Relaxed structures: ScInO3

In ScInO3, every Sc atom was replaced by Al, Ga or Bi. Each began in the structure of ScInO3, and the atoms and the lattice relaxed within its symmetry.

BiInO3 (R32), relaxed in PBEsol (VASP):
{"group": "R32", "cell": {"a": 5.792, "c": 15.109}, "sites": [["Bi", "6c", 0, 0, 0.391], ["In", "6c", 0, 0, 0.1064], ["O", "9d", 0, 0.2741, 0], ["O", "9e", 0, 0.6821, 0.5]]}

AlInO3 (R32), held on the lattice of ScInO3, relaxed in PBEsol (VASP):
{"group": "R32", "cell": {"a": 5.408, "c": 14.469}, "sites": [["Al", "6c", 0, 0, 0.3985], ["In", "6c", 0, 0, 0.106], ["O", "9d", 0, 0.3345, 0], ["O", "9e", 0, 0.7295, 0.5]]}
